Relaxed structures from a DFT study of interstitial B in MoS2 (R3m)

They can include metastable forms and reference structures, such as a clean host or a free molecule. Learned potentials proposed many of the starting structures, and made any amorphous part.

A periodic cell (BMo32S64, charge +2, atomic moments summing to 0.8 μB), relaxed in r2SCAN+rVV10:
97
Lattice="-12.7017 0 0 -6.3508 -11 0 -6.3508 -3.6667 12.3898" pbc="T T T"
Mo -15.875 -10.999 0.005
Mo -12.704 -10.999 0.005
Mo -17.463 -8.248 0.005
Mo -14.289 -8.25 0.009
Mo -11.116 -8.248 0.005
Mo -7.939 -8.249 0.005
Mo -15.877 -5.502 0.005
Mo -12.701 -5.502 0.005
Mo -9.527 -5.5 0.008
Mo -6.351 -5.5 0.008
Mo -11.114 -2.75 0.005
Mo -7.938 -2.749 0.008
Mo -4.763 -2.75 0.005
S -1.588 -0.916 1.543
S -15.878 -9.167 1.563
S -12.701 -9.167 1.563
S -9.527 -9.17 1.557
S -6.35 -9.17 1.557
S -14.29 -6.416 1.563
S -11.115 -6.417 1.562
S -7.939 -6.417 1.562
S -4.762 -6.417 1.562
S -12.705 -3.666 1.557
S -9.527 -3.666 1.562
S -6.35 -3.666 1.562
S -3.172 -3.666 1.557
S -11.116 -0.914 1.557
S -7.939 -0.915 1.562
S -4.761 -0.914 1.557
S -19.052 -11 4.643
S -9.527 -11 4.643
S -7.939 -8.255 4.643
S -9.54 -5.509 4.639
S -6.337 -5.508 4.638
S -14.289 -2.752 4.643
S -11.117 -2.749 4.644
S -7.938 -2.734 4.639
S -4.76 -2.749 4.644
S -15.882 -11.014 4.657
S -12.697 -11.014 4.657
S -14.289 -8.251 4.66
S -17.479 -8.248 4.657
S -11.1 -8.248 4.657
S -15.886 -5.49 4.657
S -12.693 -5.49 4.657
Mo -7.938 -4.584 6.12
Mo -22.221 -12.83 6.202
Mo -19.059 -12.83 6.202
Mo -20.64 -10.092 6.202
Mo -17.469 -10.087 6.206
Mo -14.289 -10.096 6.209
Mo -11.109 -10.087 6.207
Mo -15.887 -7.329 6.208
Mo -12.692 -7.329 6.209
Mo -9.495 -7.345 6.214
Mo -6.383 -7.345 6.214
Mo -14.289 -4.579 6.206
Mo -11.107 -4.552 6.214
Mo -4.769 -4.552 6.214
Mo -9.551 -1.856 6.215
Mo -6.326 -1.856 6.215
S -19.056 -11.003 7.76
S -15.883 -11.006 7.758
S -12.695 -11.006 7.759
S -9.522 -11.003 7.761
S -17.472 -8.254 7.758
S -14.29 -8.251 7.759
S -11.106 -8.253 7.758
S -7.938 -8.286 7.775
S -15.878 -5.493 7.758
S -12.7 -5.493 7.758
S -14.289 -2.747 7.761
S -11.144 -2.734 7.776
S -4.733 -2.734 7.775
S -9.516 -5.495 7.857
S -6.36 -5.495 7.855
S -7.939 -2.762 7.858
B -7.94 -4.583 8.395
S -22.225 -12.831 10.844
S -19.055 -12.831 10.844
S -15.88 -12.822 10.838
S -12.699 -12.822 10.838
S -20.64 -10.086 10.844
S -17.464 -10.082 10.843
S -14.29 -10.081 10.843
S -11.114 -10.082 10.843
S -19.045 -7.341 10.838
S -15.876 -7.334 10.843
S -12.703 -7.334 10.843
S -9.534 -7.341 10.838
S -17.454 -4.586 10.838
S -14.289 -4.583 10.843
S -11.125 -4.586 10.838
S -7.938 -4.583 10.841
Mo -25.397 -14.663 12.385
Mo -15.883 -14.663 12.385
Mo -20.64 -6.424 12.385

A periodic cell (BMo32S64, charge +1), relaxed in r2SCAN+rVV10:
97
Lattice="-12.7017 0 0 -6.3508 -11 0 -6.3508 -3.6667 12.3898" pbc="T T T"
Mo -19.052 -10.996 0.035
Mo -15.876 -10.998 0.007
Mo -12.704 -10.998 0.007
Mo -9.529 -10.997 0.035
Mo -14.29 -8.248 0.006
Mo -11.116 -8.247 0.007
Mo -7.939 -8.248 0.013
Mo -4.763 -8.246 0.007
Mo -12.702 -5.498 0.007
Mo -9.528 -5.497 0.004
Mo -6.351 -5.498 0.004
Mo -3.177 -5.499 0.007
Mo -14.291 -2.749 0.035
Mo -11.115 -2.747 0.012
Mo -7.94 -2.747 0.003
Mo -4.764 -2.748 0.012
S -15.876 -9.164 1.562
S -12.704 -9.164 1.561
S -9.529 -9.156 1.572
S -6.348 -9.156 1.572
S -14.29 -6.416 1.562
S -11.114 -6.414 1.559
S -7.939 -6.412 1.558
S -4.764 -6.414 1.56
S -12.696 -3.671 1.571
S -9.524 -3.666 1.558
S -6.354 -3.666 1.558
S -3.182 -3.671 1.571
S -11.105 -0.916 1.572
S -7.939 -0.916 1.56
S -4.773 -0.917 1.572
S -1.588 -0.915 1.593
S -19.05 -10.998 4.631
S -15.879 -11.004 4.637
S -12.699 -11.004 4.638
S -9.529 -10.998 4.631
S -17.469 -8.251 4.636
S -11.11 -8.251 4.635
S -7.938 -8.255 4.623
S -14.288 -8.249 4.649
S -15.879 -5.494 4.638
S -12.699 -5.494 4.637
S -9.55 -5.513 4.593
S -6.326 -5.513 4.593
S -14.289 -2.752 4.631
S -11.118 -2.747 4.623
S -7.937 -2.722 4.594
S -4.758 -2.747 4.624
Mo -7.94 -4.583 6.055
Mo -17.469 -10.086 6.191
Mo -14.289 -10.093 6.196
Mo -11.111 -10.085 6.192
Mo -7.939 -10.087 6.185
Mo -15.886 -7.326 6.197
Mo -12.692 -7.326 6.197
Mo -9.503 -7.345 6.18
Mo -6.377 -7.344 6.179
Mo -14.289 -4.578 6.192
Mo -11.11 -4.553 6.181
Mo -4.768 -4.554 6.182
Mo -9.55 -1.851 6.181
Mo -6.327 -1.85 6.182
Mo -12.706 -1.831 6.185
Mo -3.17 -1.83 6.185
S -19.057 -11.002 7.744
S -15.881 -11.011 7.74
S -12.698 -11.009 7.743
S -9.523 -11.001 7.745
S -7.94 -8.274 7.748
S -17.477 -8.248 7.74
S -14.29 -8.249 7.747
S -11.104 -8.248 7.743
S -15.884 -5.49 7.742
S -12.694 -5.49 7.743
S -14.289 -2.744 7.746
S -6.353 -5.5 7.847
S -11.137 -2.738 7.751
S -4.739 -2.736 7.75
S -9.528 -5.502 7.854
S -7.939 -2.748 7.854
B -7.942 -4.583 8.205
S -22.227 -12.831 10.844
S -19.052 -12.831 10.844
S -20.64 -10.081 10.844
S -17.467 -10.082 10.842
S -14.289 -10.085 10.843
S -11.113 -10.082 10.841
S -15.881 -7.329 10.842
S -12.699 -7.33 10.843
S -14.289 -4.58 10.841
S -15.876 -12.838 10.853
S -12.702 -12.838 10.853
S -19.058 -7.326 10.852
S -9.521 -7.327 10.852
S -17.471 -4.579 10.852
S -11.107 -4.579 10.852
S -7.938 -4.58 10.902

A periodic cell (BMo16S32, charge +1), relaxed in r2SCAN+rVV10:
49
Lattice="6.3508 -3.6667 -6.1949 0 7.3333 -6.1949 6.3508 3.6667 6.1949" pbc="T T T"
S 6.389 3.658 -7.828
Mo 1.736 4.67 -6.393
Mo 4.796 4.587 -6.304
Mo 7.923 4.593 -6.254
Mo 6.355 1.839 -6.24
Mo 9.497 1.817 -6.219
Mo 11.099 4.552 -6.106
S 6.37 -1.835 -4.669
S 4.77 0.936 -4.667
S 7.91 0.903 -4.672
S 3.216 3.715 -4.729
S 6.33 3.683 -4.704
S 9.386 3.653 -4.66
S 1.65 6.433 -4.724
S 4.774 6.421 -4.745
S 7.919 6.42 -4.683
S 11.128 6.436 -4.632
S 4.799 -0.894 -1.651
S 9.601 7.279 -1.686
S 7.98 -0.899 -1.604
S 9.531 1.841 -1.564
S 3.184 1.877 -1.635
S 6.385 1.864 -1.603
S 1.588 4.585 -1.602
S 4.784 4.618 -1.552
S 11.091 4.59 -1.554
S 3.214 7.336 -1.554
S 7.889 4.618 -1.518
S 6.323 7.319 -1.509
S 4.764 10.03 -1.52
Mo 3.195 0.026 -0.108
Mo 6.371 0.013 -0.071
Mo 4.767 2.734 -0.054
Mo 9.537 0.003 -0.007
Mo 1.594 2.752 -0.047
Mo 7.944 2.759 -0.006
Mo 11.116 2.753 -0.011
Mo 9.524 5.517 -0.023
Mo 6.312 5.505 0.094
B 6.869 7.669 1.226
S 3.179 1.81 1.488
S 6.346 1.816 1.516
S 9.533 1.838 1.548
S 4.671 4.467 1.541
S 7.962 4.586 1.564
S 5.724 6.952 2.197
S 7.928 2.847 4.509
S 6.341 5.482 4.641
Mo 6.366 3.657 6.17

A periodic cell (BMo16S32, charge -1), relaxed in r2SCAN+rVV10:
49
Lattice="6.3508 -3.6667 -6.1949 0 7.3333 -6.1949 6.3508 3.6667 6.1949" pbc="T T T"
S 6.246 3.599 -7.85
S 7.957 6.41 -7.723
S 11.097 6.408 -7.718
B 9.524 5.546 -6.263
Mo 6.317 1.831 -6.213
Mo 7.726 4.448 -6.227
Mo 4.751 4.552 -6.215
Mo 3.176 7.318 -6.21
S 6.339 -1.832 -4.659
S 7.929 0.907 -4.659
S 9.524 3.655 -4.708
S 1.584 6.406 -4.66
S 4.771 6.406 -4.663
S 7.967 6.402 -4.722
S 11.087 6.406 -4.717
S 4.759 0.929 -4.647
S 6.26 3.608 -4.588
S 3.177 3.664 -4.647
S 9.527 1.983 -1.652
S 4.768 -0.925 -1.564
S 3.176 1.823 -1.561
S 6.363 1.836 -1.563
S 1.58 4.571 -1.563
S 4.774 4.571 -1.562
S 7.947 4.597 -1.577
S 11.105 4.596 -1.578
S 6.455 7.267 -1.65
S 9.525 7.326 -1.578
S 7.934 10.074 -1.562
S 3.178 7.304 -1.537
Mo 6.354 -0.003 -0.017
Mo 9.527 0.289 -0.028
Mo 1.581 2.743 -0.014
Mo 4.771 2.742 -0.014
Mo 7.956 2.794 -0.016
Mo 11.098 2.794 -0.017
Mo 3.176 5.476 -0.014
Mo 6.386 5.497 -0.014
Mo 9.527 5.506 -0.014
Mo 4.976 8.116 -0.026
Mo 7.951 8.219 -0.017
S 3.176 1.821 1.534
S 6.365 1.832 1.535
S 4.773 4.572 1.537
S 7.946 4.595 1.549
S 9.527 1.972 1.612
S 6.444 7.274 1.612
S 6.341 5.501 4.632
Mo 6.35 3.664 6.181

A periodic cell (BMo16S32, atomic moments summing to 0.9 μB), relaxed in r2SCAN+rVV10:
49
Lattice="6.3508 -3.6667 -6.1949 0 7.3333 -6.1949 6.3508 3.6667 6.1949" pbc="T T T"
B 7.948 4.518 -8.136
S 6.326 3.647 -7.919
S 3.189 3.67 -7.754
S 7.94 6.367 -7.79
S 4.774 0.926 -7.745
Mo 3.184 1.837 -6.2
Mo 6.365 1.838 -6.183
Mo 9.515 1.842 -6.185
Mo 4.765 4.605 -6.19
Mo 11.111 4.602 -6.191
Mo 6.323 7.317 -6.177
Mo 9.556 7.315 -6.177
Mo 7.939 4.572 -5.977
S 6.345 -1.827 -4.641
S 4.767 0.918 -4.64
S 7.94 0.917 -4.638
S 3.174 3.674 -4.644
S 6.301 3.652 -4.579
S 9.574 3.653 -4.579
S 1.589 6.406 -4.649
S 4.755 6.422 -4.637
S 11.124 6.421 -4.636
S 7.938 6.467 -4.575
S 3.214 7.308 -1.743
S 4.746 -0.907 -1.559
S 0.005 1.838 -1.555
S 3.172 1.839 -1.556
S 1.588 4.575 -1.553
S 4.753 4.594 -1.551
S 7.939 4.582 -1.552
S 6.339 7.338 -1.558
S 6.352 1.818 -1.547
S 9.526 1.817 -1.546
Mo 0.008 0.002 -0.001
Mo 3.17 0.003 -0.002
Mo 1.59 2.748 0.002
Mo 7.94 2.742 -0.002
Mo 4.767 2.752 -0.007
Mo 11.113 2.752 -0.007
Mo 6.345 5.504 -0.006
Mo 7.941 8.247 -0.013
S 7.94 4.588 1.545
S 6.353 7.341 1.549
S 3.185 1.841 1.554
S 6.346 1.835 1.558
S 9.533 1.835 1.558
S 4.76 4.586 1.554
S 4.78 2.759 4.636
S 7.939 2.752 4.632

A periodic cell (BMo32S64, atomic moments summing to 0.9 μB), relaxed in r2SCAN+rVV10:
97
Lattice="-12.7017 0 0 -6.3508 -11 0 -6.3508 -3.6667 12.3898" pbc="T T T"
Mo -19.046 -10.999 0.006
Mo -15.886 -10.998 0.006
Mo -14.292 -8.251 0.004
Mo -11.114 -8.265 0.003
Mo -7.939 -8.252 0.005
Mo -17.465 -8.249 0.007
Mo -12.708 -5.5 0
Mo -9.518 -5.499 0.001
Mo -6.342 -5.494 0.013
Mo -3.182 -5.494 0.01
Mo -11.114 -2.752 0.001
Mo -7.941 -2.736 0.013
Mo -1.588 -2.739 0.009
Mo -6.383 -0.018 0.027
Mo -3.148 -0.018 0.026
Mo -4.764 -2.761 0.231
S -11.113 -6.42 1.549
S -15.879 -9.164 1.563
S -12.71 -9.169 1.564
S -9.52 -9.17 1.564
S -6.35 -9.165 1.562
S -14.293 -6.417 1.559
S -7.934 -6.418 1.56
S -4.761 -6.414 1.56
S -12.701 -3.666 1.558
S -9.529 -3.665 1.56
S -6.402 -3.685 1.622
S -3.127 -3.686 1.619
S -11.116 -0.921 1.563
S -7.952 -0.916 1.569
S -4.766 -0.864 1.629
S -1.579 -0.918 1.567
S -19.05 -11.003 4.644
S -15.878 -11.003 4.644
S -12.705 -11.004 4.641
S -9.522 -11.004 4.641
S -17.464 -8.252 4.641
S -14.291 -8.253 4.638
S -11.113 -8.251 4.637
S -7.936 -8.252 4.638
S -15.879 -5.502 4.641
S -12.701 -5.501 4.638
S -9.525 -5.501 4.639
S -6.348 -5.501 4.641
S -11.113 -2.751 4.645
S -4.763 -2.752 4.646
S -14.287 -2.748 4.643
S -7.939 -2.748 4.643
Mo -20.639 -10.085 6.194
Mo -17.465 -10.084 6.196
Mo -14.291 -10.085 6.195
Mo -11.115 -10.087 6.188
Mo -15.878 -7.335 6.194
Mo -12.704 -7.335 6.192
Mo -9.524 -7.336 6.192
Mo -6.351 -7.335 6.193
Mo -17.465 -4.586 6.197
Mo -14.291 -4.585 6.19
Mo -11.114 -4.587 6.194
Mo -7.938 -4.584 6.19
Mo -15.876 -1.835 6.198
Mo -12.701 -1.835 6.199
Mo -9.526 -1.836 6.2
Mo -6.352 -1.834 6.198
S -12.7 -11 7.75
S -9.528 -11 7.749
S -14.292 -8.253 7.745
S -11.114 -8.259 7.742
S -7.935 -8.253 7.744
S -15.876 -5.502 7.75
S -12.706 -5.501 7.745
S -9.521 -5.501 7.745
S -6.352 -5.502 7.749
S -19.053 -11.001 7.752
S -15.878 -11.002 7.753
S -17.465 -8.251 7.751
S -14.29 -2.754 7.751
S -11.114 -2.755 7.753
S -7.937 -2.754 7.752
S -4.763 -2.752 7.752
B -11.104 -6.489 10.467
S -9.486 -7.36 10.648
S -12.729 -7.353 10.666
S -15.876 -12.851 10.85
S -22.232 -12.832 10.842
S -12.699 -12.832 10.842
S -20.645 -10.083 10.843
S -17.464 -10.09 10.843
S -14.282 -10.083 10.845
S -11.114 -10.091 10.843
S -19.056 -7.333 10.839
S -15.871 -7.333 10.84
S -17.465 -4.584 10.839
S -14.308 -4.579 10.841
S -11.113 -4.638 10.802
S -7.922 -4.578 10.841
S -19.054 -12.852 10.851

A periodic cell (BMo16S32, atomic moments summing to 0.9 μB), relaxed in r2SCAN+rVV10:
49
Lattice="6.3508 -3.6667 -6.1949 0 7.3333 -6.1949 6.3508 3.6667 6.1949" pbc="T T T"
B 6.194 3.73 -10.706
S 3.203 3.647 -7.752
S 4.776 0.917 -7.733
S 7.948 0.928 -7.734
S 6.365 3.665 -7.705
S 7.958 6.412 -7.733
Mo 4.764 -0.915 -6.188
Mo 3.19 1.831 -6.185
Mo 6.359 1.828 -6.167
Mo 9.537 1.832 -6.175
Mo 4.768 4.587 -6.176
Mo 7.956 4.586 -6.168
Mo 6.368 7.331 -6.189
S 4.751 6.436 -4.651
S 1.501 6.467 -4.732
S 4.767 0.913 -4.621
S 7.951 0.897 -4.629
S 3.158 3.68 -4.649
S 6.357 3.668 -4.614
S 9.553 3.669 -4.628
S 7.952 6.423 -4.624
S 6.335 -1.768 -4.426
S 11.02 6.37 -4.398
S 4.801 -0.92 -1.555
S 6.368 1.83 -1.554
S 3.188 1.856 -1.577
S 4.766 4.588 -1.552
S 7.955 4.583 -1.552
S 6.342 7.316 -1.572
S 9.534 1.836 -1.544
S 3.178 7.33 -1.541
Mo 3.192 0.023 -0.049
Mo 9.539 0.007 0.008
Mo 1.59 2.739 -0.012
Mo 4.774 2.749 -0.007
Mo 7.944 2.753 0.003
Mo 6.36 5.498 -0.002
Mo 7.928 8.228 -0.044
Mo 4.777 8.261 -0.008
S 3.187 1.83 1.535
S 6.356 7.334 1.541
S 6.356 1.835 1.557
S 9.524 1.838 1.553
S 4.783 4.575 1.561
S 7.944 4.586 1.563
S 8.09 2.657 4.485
S 6.35 5.607 4.547
S 4.699 2.719 4.557
Mo 6.438 3.653 5.789

A periodic cell (BMo32S64, atomic moments summing to 0.9 μB), relaxed in r2SCAN+rVV10:
97
Lattice="-12.7017 0 0 -6.3508 -11 0 -6.3508 -3.6667 12.3898" pbc="T T T"
Mo -6.357 -5.504 -0.001
Mo -4.763 -2.744 -0.001
S -15.878 -9.167 1.527
S -12.71 -9.164 1.546
S -9.543 -9.159 1.547
S -14.294 -6.416 1.546
S -11.122 -6.414 1.549
S -4.768 -6.428 1.547
S -12.706 -3.667 1.533
S -9.549 -3.653 1.53
S -6.358 -3.664 1.549
S -3.172 -3.661 1.549
S -11.21 -0.866 1.463
S -7.963 -0.904 1.527
S -7.944 -6.415 1.554
S -4.772 -0.915 1.555
B -19.218 -10.935 1.67
S -6.378 -9.101 1.755
S -1.691 -0.955 1.784
S -15.89 -10.998 4.641
S -12.703 -10.998 4.633
S -9.527 -10.993 4.649
S -17.466 -8.254 4.646
S -7.944 -8.254 4.647
S -14.292 -8.249 4.635
S -11.116 -8.25 4.636
S -15.877 -5.5 4.634
S -12.705 -5.498 4.635
S -9.53 -5.5 4.634
S -6.351 -5.503 4.636
S -14.286 -2.748 4.647
S -11.122 -2.74 4.641
S -7.942 -2.748 4.635
S -4.761 -2.748 4.636
S -19.057 -10.997 4.679
Mo -19.057 -12.833 6.212
Mo -9.529 -12.831 6.195
Mo -17.467 -10.08 6.211
Mo -14.293 -10.083 6.186
Mo -11.12 -10.081 6.193
Mo -7.947 -10.079 6.215
Mo -15.879 -7.332 6.191
Mo -12.704 -7.332 6.188
Mo -9.531 -7.331 6.193
Mo -6.355 -7.333 6.194
Mo -14.292 -4.583 6.192
Mo -11.117 -4.581 6.186
Mo -7.942 -4.583 6.187
Mo -4.764 -4.583 6.189
Mo -9.529 -1.832 6.194
Mo -6.353 -1.831 6.187
S -12.708 -10.998 7.74
S -14.29 -8.251 7.743
S -11.12 -8.247 7.747
S -15.876 -5.502 7.74
S -12.703 -5.5 7.744
S -9.531 -5.497 7.74
S -6.354 -5.496 7.745
S -7.939 -2.751 7.743
S -4.769 -2.751 7.745
S -19.056 -10.998 7.769
S -15.873 -11.001 7.751
S -9.538 -11 7.757
S -17.465 -8.241 7.755
S -7.944 -8.24 7.757
S -14.297 -2.754 7.756
S -11.111 -2.754 7.751
S -12.715 -12.732 10.734
S -17.324 -4.674 10.672
S -8.017 -4.613 10.747
S -22.225 -12.815 10.808
S -19.052 -12.832 10.828
S -15.884 -12.831 10.838
S -20.648 -10.078 10.829
S -17.465 -10.082 10.829
S -14.294 -10.083 10.831
S -11.116 -10.077 10.831
S -15.865 -7.358 10.818
S -19.069 -7.346 10.813
S -12.699 -7.335 10.837
S -9.531 -7.333 10.831
S -14.262 -4.583 10.817
S -11.113 -4.58 10.831
Mo -6.28 -3.685 11.969
Mo -22.222 -14.643 12.33
Mo -17.484 -6.44 12.335
Mo -15.889 -14.656 12.386
Mo -20.644 -11.912 12.377
Mo -17.475 -11.911 12.382
Mo -14.307 -11.914 12.38
Mo -11.12 -11.922 12.369
Mo -19.059 -9.167 12.378
Mo -15.876 -9.17 12.386
Mo -9.535 -9.162 12.388
Mo -14.295 -6.414 12.38
Mo -7.939 -6.41 12.375
Mo -12.699 -3.667 12.383

A periodic cell (BMo16S32, atomic moments summing to 0.9 μB), relaxed in r2SCAN+rVV10:
49
Lattice="6.3508 -3.6667 -6.1949 0 7.3333 -6.1949 6.3508 3.6667 6.1949" pbc="T T T"
S 6.346 3.687 -7.89
B 7.864 4.764 -7.852
S 4.802 0.94 -7.742
S 3.21 3.672 -7.747
S 9.465 3.728 -7.667
Mo 4.782 -0.914 -6.213
Mo 3.203 1.84 -6.197
Mo 6.384 1.84 -6.171
Mo 1.618 4.584 -6.199
Mo 4.781 4.603 -6.178
Mo 11.153 4.608 -6.154
Mo 9.537 1.813 -6.146
Mo 8.005 4.486 -5.779
S 6.364 -1.829 -4.656
S 1.612 6.423 -4.653
S 4.784 6.445 -4.652
S 4.779 0.904 -4.639
S 7.954 0.904 -4.633
S 3.193 3.673 -4.637
S 11.133 6.444 -4.643
S 7.952 6.486 -4.591
S 6.262 3.617 -4.516
S 9.713 3.586 -4.479
S 7.954 -0.778 -1.858
S 1.606 -0.917 -1.567
S 4.772 -0.91 -1.558
S 0.026 1.838 -1.567
S 3.192 1.843 -1.569
S 6.371 1.844 -1.571
S 9.55 1.835 -1.566
S 7.96 4.594 -1.557
S 1.609 4.595 -1.543
S 4.765 4.611 -1.538
S 6.359 7.344 -1.539
Mo 0.022 0.003 -0.012
Mo 3.191 0.008 -0.016
Mo 6.37 0.003 -0.024
Mo 9.541 -0.006 -0.017
Mo 4.792 2.749 -0.017
Mo 7.961 2.749 -0.015
Mo 1.61 2.755 -0.006
Mo 6.375 5.504 0.002
S 3.206 1.837 1.541
S 6.375 1.827 1.534
S 9.547 1.829 1.536
S 7.967 4.581 1.548
S 4.804 4.554 1.566
S 6.407 7.337 1.564
S 4.787 2.747 4.641

A periodic cell (BMo32S64, atomic moments summing to 0.9 μB), relaxed in r2SCAN+rVV10:
97
Lattice="-12.7017 0 0 -6.3508 -11 0 -6.3508 -3.6667 12.3898" pbc="T T T"
Mo -14.29 -8.252 -0.001
Mo -11.115 -8.256 0.008
Mo -12.703 -5.503 0.007
Mo -9.527 -5.503 0.008
Mo -6.354 -5.5 0.002
Mo -3.174 -5.5 0
Mo -14.29 -2.753 0.003
Mo -11.116 -2.754 0.001
Mo -7.942 -2.752 0.009
Mo -4.764 -2.753 0.008
Mo -6.354 -0.003 0.01
Mo -3.177 -0.005 0.006
S -15.877 -9.168 1.549
S -6.354 -9.168 1.546
S -4.764 -6.412 1.544
S -12.705 -9.168 1.561
S -9.524 -9.17 1.56
S -14.291 -6.421 1.559
S -11.115 -6.421 1.562
S -7.939 -6.421 1.56
S -12.701 -3.669 1.56
S -9.531 -3.669 1.562
S -6.352 -3.668 1.562
S -3.175 -3.669 1.562
S -11.116 -0.92 1.552
S -7.948 -0.916 1.562
S -4.765 -0.92 1.563
S -1.588 -0.921 1.553
S -17.473 -8.119 4.358
S -19.081 -10.987 4.499
B -17.563 -9.917 4.537
S -9.519 -10.997 4.647
S -11.115 -8.249 4.643
S -7.949 -8.247 4.646
S -15.874 -5.5 4.638
S -12.701 -5.498 4.643
S -9.53 -5.498 4.642
S -6.353 -5.49 4.632
S -4.763 -2.743 4.644
S -12.715 -10.99 4.663
S -15.96 -10.943 4.722
S -14.286 -8.251 4.653
S -14.275 -2.736 4.651
S -11.114 -2.749 4.666
S -7.959 -2.734 4.665
Mo -22.222 -12.828 6.197
Mo -19.044 -12.832 6.225
Mo -12.704 -12.831 6.201
Mo -14.277 -10.059 6.242
Mo -11.107 -10.083 6.199
Mo -7.947 -10.069 6.215
Mo -15.884 -7.339 6.189
Mo -12.702 -7.331 6.198
Mo -9.53 -7.329 6.196
Mo -6.354 -7.33 6.181
Mo -14.293 -4.582 6.192
Mo -11.116 -4.586 6.202
Mo -7.934 -4.588 6.193
Mo -4.765 -4.586 6.189
Mo -9.541 -1.855 6.252
Mo -17.424 -10.178 6.614
S -7.935 -8.235 7.744
S -15.879 -5.506 7.743
S -6.349 -5.51 7.743
S -4.758 -2.755 7.746
S -12.672 -10.999 7.763
S -9.531 -10.997 7.759
S -17.472 -8.185 7.81
S -14.291 -8.228 7.763
S -11.113 -8.246 7.752
S -12.707 -5.501 7.752
S -9.523 -5.502 7.752
S -14.295 -2.764 7.757
S -11.12 -2.773 7.779
S -7.922 -2.78 7.766
S -19.16 -11.054 7.874
S -15.717 -11.083 7.913
S -22.227 -12.834 10.833
S -19.05 -12.841 10.843
S -15.882 -12.842 10.842
S -12.704 -12.835 10.832
S -20.64 -10.082 10.84
S -17.465 -10.087 10.845
S -14.289 -10.08 10.841
S -11.114 -10.078 10.835
S -19.054 -7.339 10.841
S -15.875 -7.338 10.843
S -12.702 -7.333 10.844
S -9.528 -7.335 10.84
S -17.466 -4.59 10.833
S -14.288 -4.589 10.842
S -11.117 -4.588 10.845
S -7.943 -4.59 10.836
Mo -14.293 -11.918 12.387
Mo -11.116 -11.913 12.385
Mo -15.881 -3.668 12.386
Mo -6.354 -3.67 12.386

A periodic cell (BMo32S64, charge +2, atomic moments summing to 0.8 μB), relaxed in r2SCAN+rVV10:
97
Lattice="-12.7017 0 0 -6.3508 -11 0 -6.3508 -3.6667 12.3898" pbc="T T T"
Mo -15.88 -10.999 0.001
Mo -4.764 -8.253 0.001
Mo 0.001 0.001 0
Mo -4.763 -2.75 0.122
S -11.113 -6.416 1.545
S -15.877 -9.167 1.562
S -12.706 -9.173 1.552
S -9.522 -9.174 1.551
S -6.351 -9.168 1.561
S -14.297 -6.418 1.552
S -7.93 -6.418 1.552
S -4.762 -6.421 1.567
S -12.705 -3.659 1.551
S -9.523 -3.658 1.552
S -6.374 -3.68 1.59
S -3.152 -3.681 1.59
S -11.115 -0.917 1.561
S -7.942 -0.914 1.566
S -4.764 -0.888 1.589
S -1.585 -0.916 1.566
S -19.051 -11 4.649
S -15.878 -11 4.649
S -12.705 -11.002 4.644
S -9.523 -11.002 4.644
S -17.464 -8.251 4.649
S -14.291 -8.252 4.646
S -11.113 -8.252 4.641
S -7.936 -8.252 4.646
S -15.879 -5.502 4.644
S -12.702 -5.5 4.642
S -9.524 -5.5 4.643
S -6.348 -5.502 4.644
S -4.763 -2.75 4.648
S -14.288 -2.747 4.644
S -11.113 -2.748 4.647
S -7.939 -2.747 4.644
Mo -17.465 -10.083 6.204
Mo -14.288 -10.085 6.202
Mo -11.114 -10.09 6.191
Mo -7.941 -10.085 6.202
Mo -15.877 -7.332 6.201
Mo -12.703 -7.335 6.194
Mo -9.525 -7.335 6.194
Mo -6.352 -7.332 6.201
Mo -14.295 -4.581 6.191
Mo -11.114 -4.582 6.195
Mo -7.934 -4.58 6.191
Mo -4.764 -4.583 6.199
Mo -15.878 -1.834 6.199
Mo -12.704 -1.835 6.202
Mo -9.525 -1.835 6.202
Mo -6.351 -1.834 6.199
S -11.114 -8.259 7.738
S -12.708 -5.498 7.739
S -9.519 -5.497 7.739
S -19.054 -11.002 7.754
S -15.875 -11.001 7.754
S -12.7 -11.003 7.752
S -9.529 -11.002 7.752
S -7.939 -8.25 7.752
S -17.465 -8.248 7.754
S -14.288 -8.25 7.752
S -15.878 -5.498 7.752
S -6.35 -5.498 7.752
S -14.292 -2.752 7.752
S -11.114 -2.752 7.753
S -7.936 -2.752 7.752
S -4.763 -2.751 7.752
B -11.115 -6.414 10.326
S -22.233 -12.836 10.835
S -19.058 -12.838 10.838
S -15.871 -12.839 10.838
S -12.697 -12.836 10.835
S -20.648 -10.086 10.839
S -17.464 -10.082 10.836
S -14.28 -10.085 10.838
S -11.114 -10.109 10.828
S -19.054 -7.325 10.838
S -15.874 -7.325 10.838
S -12.694 -7.33 10.755
S -9.533 -7.331 10.756
S -17.464 -4.579 10.835
S -14.312 -4.571 10.827
S -11.114 -4.591 10.752
S -7.917 -4.572 10.827
Mo -20.647 -11.92 12.387
Mo -17.465 -11.927 12.385
Mo -14.284 -11.92 12.387
Mo -19.062 -9.161 12.386
Mo -15.867 -9.16 12.385
Mo -12.677 -9.174 12.388
Mo -9.551 -9.174 12.388
Mo -17.465 -6.41 12.387
Mo -14.284 -6.391 12.388
Mo -7.945 -6.392 12.387
Mo -12.722 -3.684 12.387
Mo -9.507 -3.684 12.387
